Relaxed structures: NiAl3

One point defect at a time was put into NiAl3: Al vacancy (next to 8 Al and 4 Ni); Ni vacancy. The perfect cell has 48 atoms. Its lattice was held, and the atoms relaxed.

A neutral Al vacancy (next to 8 Al and 4 Ni) in NiAl3 (Cmmm), 48-atom cell, relaxed in PBEsol:
{"group": "C2/m", "cell": {"a": 10.399, "b": 17.151, "c": 9.11, "beta": 124.8}, "sites": [["Al", "2b", 0, 0.5, 0], ["Al", "2c", 0, 0, 0.5], ["Al", "2d", 0, 0.5, 0.5], ["Al", "4g", 0, 0.1703, 0], ["Al", "4g", 0, 0.3383, 0], ["Al", "4h", 0, 0.1745, 0.5], ["Al", "4h", 0, 0.3404, 0.5], ["Al", "4i", 0.0759, 0, 0.9048], ["Al", "4i", 0.2469, 0.5, 0.4901], ["Al", "8j", 0.2344, 0.0766, 0.2375], ["Al", "8j", 0.2404, 0.3361, 0.4848], ["Al", "8j", 0.2407, 0.0799, 0.7607], ["Al", "8j", 0.2459, 0.335, 0.9915], ["Al", "8j", 0.2489, 0.2483, 0.2505], ["Ni", "8j", 0.0023, 0.2621, 0.7524], ["Ni", "8j", 0.0065, 0.1155, 0.2611], ["Ni", "8j", 0.008, 0.4178, 0.2595]]}

A neutral Ni vacancy in NiAl3 (Cmmm), 48-atom cell, relaxed in PBEsol:
{"group": "Fmmm", "cell": {"a": 10.399, "b": 14.96, "c": 17.151}, "sites": [["Al", "8g", 0.2486, 0, 0], ["Al", "8h", 0, 0.2478, 0.5], ["Al", "16m", 0, 0.2496, 0.1677], ["Al", "16n", 0.2484, 0, 0.3342], ["Al", "32p", 0.1245, 0.1261, 0.0829], ["Al", "32p", 0.1253, 0.1245, 0.249], ["Al", "32p", 0.1262, 0.1264, 0.4151], ["Ni", "4a", 0, 0, 0], ["Ni", "8e", 0.25, 0.25, 0], ["Ni", "8i", 0, 0, 0.1639], ["Ni", "8i", 0, 0, 0.3272], ["Ni", "16j", 0.25, 0.25, 0.1664]]}
